Computed properties of TlAlNP (R3m)

This crystal was built from GaAlNP (R3m; itself made from GaP by substitution) by replacing Ga by Tl.

We optimised the atoms and lattice with plane-wave PBEsol in VASP, keeping the symmetry. For comparison we relaxed it with the machine-learned potential PET-OMAD-S.

Computing times, on virtual CPUs of a shared server
Method | k-points | One run
PBEsol (VASP) | 12×12×12 | 2.4 min on 1 CPU
PET-OMAD-S | n/a | under 1 s on 1 CPU
One run is the wall time to compute the 4-atom cell from scratch, at fixed geometry with those k-points, plus any analysis of its bands, orbitals and charges, which differs between methods.

An atom moved by 0.9 Å as the cell relaxed, so its bonds may not be those that it was built with. The cell's proportions changed by 62% as it relaxed. A machine-learned potential finds that this structure, once disturbed, distorts and gains at least 319 meV per atom. The density of states is a broadened average over interpolated bands, and can be 20% or more from the value at the Fermi level itself. The formation energy's elemental references include orthorhombic P. The Fermi velocity is from interpolated bands, which at times puts it 10 to 20% too low.

Formation energy (eV/atom): PBEsol gives −0.186, PET-OMAD-S gives −0.189
Volume per atom (Å³): PBEsol gives 17.14, PET-OMAD-S gives 17.14
Density of states at E_F (states/eV per atom): PBEsol gives 0.38
Mean Fermi velocity (10⁵ m/s): PBEsol gives 5.7

It has no band gap in PBEsol, and the states at the Fermi level are mainly P p and N p. Local-orbital LDA in the program CP2K disagrees on the formation energy, giving −0.313 eV/atom.

At 0 K, PET-OMAD-S finds it unstable, with imaginary vibration at the zone centre (down to 94i cm⁻¹).

data_TlAlNP
_symmetry_space_group_name_H-M 'R3m'
_symmetry_Int_Tables_number 160
_cell_length_a 3.076
_cell_length_b 3.076
_cell_length_c 25.115
_cell_angle_alpha 90
_cell_angle_beta 90
_cell_angle_gamma 120
loop_
_atom_site_label
_atom_site_fract_x
_atom_site_fract_y
_atom_site_fract_z
N1 0 0 0.3635
Al1 0 0 0.011
P1 0 0 0.9114
Tl1 0 0 0.4642